Relaxed structures: Os

Hydrostatic pressure was applied to Os. The atoms and the lattice relaxed at each pressure.

Os (P63/mmc), at 1.5 GPa, relaxed in PBE (VASP):
{"group": "P6_3/mmc", "cell": {"a": 2.75, "c": 4.342}, "sites": [["Os", "2c", "1/3", "2/3", 0.25]]}

Os (P63/mmc), at 3 GPa, relaxed in PBE (VASP):
{"group": "P6_3/mmc", "cell": {"a": 2.746, "c": 4.338}, "sites": [["Os", "2c", "1/3", "2/3", 0.25]]}

Os (P63/mmc), at 4.5 GPa, relaxed in PBEsol (our DFT code):
{"group": "P6_3/mmc", "cell": {"a": 2.719, "c": 4.297}, "sites": [["Os", "2c", "1/3", "2/3", 0.25]]}

Os (P63/mmc), at 4.5 GPa, relaxed in PBE (VASP):
{"group": "P6_3/mmc", "cell": {"a": 2.743, "c": 4.333}, "sites": [["Os", "2c", "1/3", "2/3", 0.25]]}

Os (P63/mmc), at 4.5 GPa, relaxed in r2SCAN (our DFT code):
{"group": "P6_3/mmc", "cell": {"a": 2.727, "c": 4.306}, "sites": [["Os", "2c", "1/3", "2/3", 0.25]]}
